Relaxed structures: Ti4CN

Biaxial strain was applied to Ti4CN in the (001) plane. Positive strain is tensile. The atoms and the rest of the lattice relaxed, so that the only stress is the imposed one.

Ti4CN (I-4m2), relaxed in rSCAN (VASP):
{"group": "I-4m2", "cell": {"a": 4.178, "c": 8.897}, "sites": [["C", "2d", 0, 0.5, 0.75], ["N", "2a", 0, 0, 0], ["Ti", "4e", 0, 0, 0.232], ["Ti", "4f", 0, 0.5, 0.5159]]}

Ti4CN (I-4m2), -1% biaxial strain in the (001) plane, relaxed in PBEsol (Quantum ESPRESSO):
{"group": "I-4m2", "cell": {"a": 4.116, "c": 8.85}, "sites": [["C", "2d", 0, 0.5, 0.75], ["N", "2a", 0, 0, 0], ["Ti", "4e", 0, 0, 0.232], ["Ti", "4f", 0, 0.5, 0.5157]]}

Ti4CN (I-4m2), -1% biaxial strain in the (001) plane, relaxed in rSCAN (VASP):
{"group": "I-4m2", "cell": {"a": 4.137, "c": 8.944}, "sites": [["C", "2d", 0, 0.5, 0.75], ["N", "2a", 0, 0, 0], ["Ti", "4e", 0, 0, 0.2318], ["Ti", "4f", 0, 0.5, 0.5163]]}

Ti4CN (I-4m2), -0.5% biaxial strain in the (001) plane, relaxed in PBEsol (Quantum ESPRESSO):
{"group": "I-4m2", "cell": {"a": 4.137, "c": 8.826}, "sites": [["C", "2d", 0, 0.5, 0.75], ["N", "2a", 0, 0, 0], ["Ti", "4e", 0, 0, 0.2321], ["Ti", "4f", 0, 0.5, 0.5154]]}

Ti4CN (I-4m2), -0.5% biaxial strain in the (001) plane, relaxed in rSCAN (VASP):
{"group": "I-4m2", "cell": {"a": 4.158, "c": 8.922}, "sites": [["C", "2d", 0, 0.5, 0.75], ["N", "2a", 0, 0, 0], ["Ti", "4e", 0, 0, 0.2318], ["Ti", "4f", 0, 0.5, 0.5162]]}

Ti4CN (I-4m2), +0.5% biaxial strain in the (001) plane, relaxed in PBEsol (Quantum ESPRESSO):
{"group": "I-4m2", "cell": {"a": 4.178, "c": 8.776}, "sites": [["C", "2d", 0, 0.5, 0.75], ["N", "2a", 0, 0, 0], ["Ti", "4e", 0, 0, 0.2325], ["Ti", "4f", 0, 0.5, 0.5149]]}

Ti4CN (I-4m2), +0.5% biaxial strain in the (001) plane, relaxed in rSCAN (VASP):
{"group": "I-4m2", "cell": {"a": 4.199, "c": 8.873}, "sites": [["C", "2d", 0, 0.5, 0.75], ["N", "2a", 0, 0, 0], ["Ti", "4e", 0, 0, 0.2322], ["Ti", "4f", 0, 0.5, 0.5159]]}

Ti4CN (I-4m2), +1% biaxial strain in the (001) plane, relaxed in PBEsol (Quantum ESPRESSO):
{"group": "I-4m2", "cell": {"a": 4.199, "c": 8.752}, "sites": [["C", "2d", 0, 0.5, 0.75], ["N", "2a", 0, 0, 0], ["Ti", "4e", 0, 0, 0.2327], ["Ti", "4f", 0, 0.5, 0.5146]]}

Ti4CN (I-4m2), +1% biaxial strain in the (001) plane, relaxed in rSCAN (VASP):
{"group": "I-4m2", "cell": {"a": 4.22, "c": 8.841}, "sites": [["C", "2d", 0, 0.5, 0.75], ["N", "2a", 0, 0, 0], ["Ti", "4e", 0, 0, 0.2325], ["Ti", "4f", 0, 0.5, 0.5152]]}

Ti4CN (I-4m2), +1% biaxial strain in the (001) plane, other dimensions held, relaxed in PBEsol (Quantum ESPRESSO):
{"group": "I-4m2", "cell": {"a": 4.199, "c": 8.801}, "sites": [["C", "2d", 0, 0.5, 0.75], ["N", "2a", 0, 0, 0], ["Ti", "4e", 0, 0, 0.2321], ["Ti", "4f", 0, 0.5, 0.5153]]}

Ti4CN (I-4m2), +1% biaxial strain in the (001) plane, other dimensions held, relaxed in rSCAN (VASP):
{"group": "I-4m2", "cell": {"a": 4.22, "c": 8.895}, "sites": [["C", "2d", 0, 0.5, 0.75], ["N", "2a", 0, 0, 0], ["Ti", "4e", 0, 0, 0.2318], ["Ti", "4f", 0, 0.5, 0.5161]]}
